Relaxed structures: MnAlO3

Biaxial strain was applied to MnAlO3 in the (001) plane. Positive strain is tensile. Indices refer to the conventional cell of the ordered crystal (P-1). The atoms and the rest of the lattice relaxed, so that the only stress is the imposed one.

MnAlO3 (P-1), -2.4% biaxial strain in the (001) plane, spin-polarized, relaxed in PBE (VASP):
{"group": "P-1", "cell": {"a": 4.697, "b": 4.828, "c": 5.229, "alpha": 65.23, "beta": 88.62, "gamma": 62.63}, "sites": [["Al", "2i", 0.1529, 0.6952, 0.4631], ["Mn", "2i", 0.3598, 0.2776, 0.0542], ["O", "2i", 0.0956, 0.14, 0.2842], ["O", "2i", 0.2124, 0.2343, 0.7382], ["O", "2i", 0.4482, 0.4972, 0.2543]]}

MnAlO3 (P-1), -1.2% biaxial strain in the (001) plane, spin-polarized, relaxed in PBE (VASP):
{"group": "P-1", "cell": {"a": 4.755, "b": 4.887, "c": 5.209, "alpha": 64.77, "beta": 88.62, "gamma": 62.63}, "sites": [["Al", "2i", 0.1518, 0.6968, 0.4609], ["Mn", "2i", 0.3602, 0.2773, 0.0563], ["O", "2i", 0.0955, 0.1402, 0.2849], ["O", "2i", 0.212, 0.236, 0.7389], ["O", "2i", 0.4482, 0.4989, 0.2535]]}

MnAlO3 (P-1), +1.2% biaxial strain in the (001) plane, spin-polarized, relaxed in PBE (VASP):
{"group": "P-1", "cell": {"a": 4.871, "b": 5.006, "c": 5.172, "alpha": 63.88, "beta": 88.58, "gamma": 62.63}, "sites": [["Al", "2i", 0.1495, 0.6997, 0.4565], ["Mn", "2i", 0.3605, 0.277, 0.0602], ["O", "2i", 0.0963, 0.1398, 0.2868], ["O", "2i", 0.211, 0.2398, 0.7403], ["O", "2i", 0.4478, 0.5026, 0.2515]]}

MnAlO3 (P-1), +2.4% biaxial strain in the (001) plane, spin-polarized, relaxed in PBE (VASP):
{"group": "P-1", "cell": {"a": 4.928, "b": 5.065, "c": 5.154, "alpha": 63.46, "beta": 88.53, "gamma": 62.63}, "sites": [["Al", "2i", 0.1484, 0.701, 0.4545], ["Mn", "2i", 0.3605, 0.277, 0.0619], ["O", "2i", 0.0972, 0.1391, 0.2882], ["O", "2i", 0.2104, 0.242, 0.7408], ["O", "2i", 0.4474, 0.5046, 0.2503]]}

MnAlO3 (P-1), +2.4% biaxial strain in the (001) plane, other dimensions held, spin-polarized, relaxed in PBE (VASP):
{"group": "P-1", "cell": {"a": 4.928, "b": 5.066, "c": 5.219, "alpha": 63.8, "beta": 88.59, "gamma": 62.64}, "sites": [["Al", "2i", 0.149, 0.7, 0.4559], ["Mn", "2i", 0.3579, 0.2794, 0.0595], ["O", "2i", 0.099, 0.1374, 0.2891], ["O", "2i", 0.2087, 0.244, 0.7405], ["O", "2i", 0.4487, 0.5032, 0.2504]]}
